Relaxed structures: KNaCu2Se2

In KNaCu2Se2, every K atom was replaced by Rb, Ag or Tl. Each began in the structure of KNaCu2Se2, and the atoms and the lattice relaxed within its symmetry.

KNaCu2Se2 (P-3m1), relaxed in r2SCAN (VASP):
{"group": "P-3m1", "cell": {"a": 4.131, "c": 8.869}, "sites": [["Cu", "2d", "1/3", "2/3", 0.2777], ["K", "1a", 0, 0, 0], ["Na", "1b", 0, 0, 0.5], ["Se", "2d", "1/3", "2/3", 0.7279]]}

RbNaCu2Se2 (P-3m1), relaxed in PBEsol (VASP):
{"group": "P-3m1", "cell": {"a": 4.112, "c": 9.204}, "sites": [["Cu", "2d", "1/3", "2/3", 0.2835], ["Na", "1b", 0, 0, 0.5], ["Rb", "1a", 0, 0, 0], ["Se", "2d", "1/3", "2/3", 0.7218]]}

AgNaCu2Se2 (P-3m1), relaxed in PBEsol (VASP):
{"group": "P-3m1", "cell": {"a": 4.072, "c": 7.645}, "sites": [["Ag", "1a", 0, 0, 0], ["Cu", "2d", "1/3", "2/3", 0.1834], ["Na", "1b", 0, 0, 0.5], ["Se", "2d", "1/3", "2/3", 0.7536]]}

TlNaCu2Se2 (P-3m1), relaxed in PBEsol (VASP):
{"group": "P-3m1", "cell": {"a": 4.075, "c": 8.87}, "sites": [["Cu", "2d", "1/3", "2/3", 0.2538], ["Na", "1b", 0, 0, 0.5], ["Se", "2d", "1/3", "2/3", 0.7267], ["Tl", "1a", 0, 0, 0]]}

TlNaCu2Se2 (P-3m1), held on the lattice of KNaCu2Se2, relaxed in r2SCAN (VASP):
{"group": "P-3m1", "cell": {"a": 4.131, "c": 8.866}, "sites": [["Cu", "2d", "1/3", "2/3", 0.2609], ["Na", "1b", 0, 0, 0.5], ["Se", "2d", "1/3", "2/3", 0.7221], ["Tl", "1a", 0, 0, 0]]}

TlNaCu2Se2 (P-3m1), held on the lattice of KNaCu2Se2, relaxed in PBEsol (VASP):
{"group": "P-3m1", "cell": {"a": 4.1, "c": 8.908}, "sites": [["Cu", "2d", "1/3", "2/3", 0.254], ["Na", "1b", 0, 0, 0.5], ["Se", "2d", "1/3", "2/3", 0.7278], ["Tl", "1a", 0, 0, 0]]}
